Relaxed structures: AgRu

The Ru and Ag atoms of AgRu were arranged in different patterns on the sites that they share. All patterns used one cell of 8 atoms, and the atoms and the lattice relaxed.

AgRu (P-6m2), relaxed in r2SCAN+rVV10 (VASP):
{"group": "P-6m2", "cell": {"a": 2.706, "c": 4.784}, "sites": [["Ag", "1e", "2/3", "1/3", 0], ["Ru", "1d", "1/3", "2/3", 0.5]]}

AgRu (Pmma), relaxed in PBEsol (VASP):
{"group": "Pmma", "cell": {"a": 4.393, "b": 2.665, "c": 5.158}, "sites": [["Ag", "2e", 0.25, 0, 0.3609], ["Ru", "2f", 0.25, 0.5, 0.8843]]}

AgRu (Ama2), relaxed in PBEsol (VASP):
{"group": "Ama2", "cell": {"a": 4.348, "b": 9.433, "c": 5.895}, "sites": [["Ag", "4b", 0.25, 0.1504, 0.3283], ["Ag", "4b", 0.25, 0.4113, 0.0892], ["Ru", "4b", 0.25, 0.1613, 0.8631], ["Ru", "4b", 0.25, 0.4004, 0.5528]]}

AgRu (Pmmn), relaxed in PBEsol (VASP):
{"group": "Pmmn", "origin": 2, "cell": {"a": 2.687, "b": 4.361, "c": 5.084}, "sites": [["Ag", "2b", 0.25, 0.75, 0.0881], ["Ru", "2a", 0.25, 0.25, 0.4266]]}

AgRu (Pmmn), relaxed in r2SCAN+rVV10 (VASP):
{"group": "Pmmn", "origin": 2, "cell": {"a": 2.69, "b": 4.348, "c": 5.194}, "sites": [["Ag", "2b", 0.25, 0.75, 0.0898], ["Ru", "2a", 0.25, 0.25, 0.427]]}
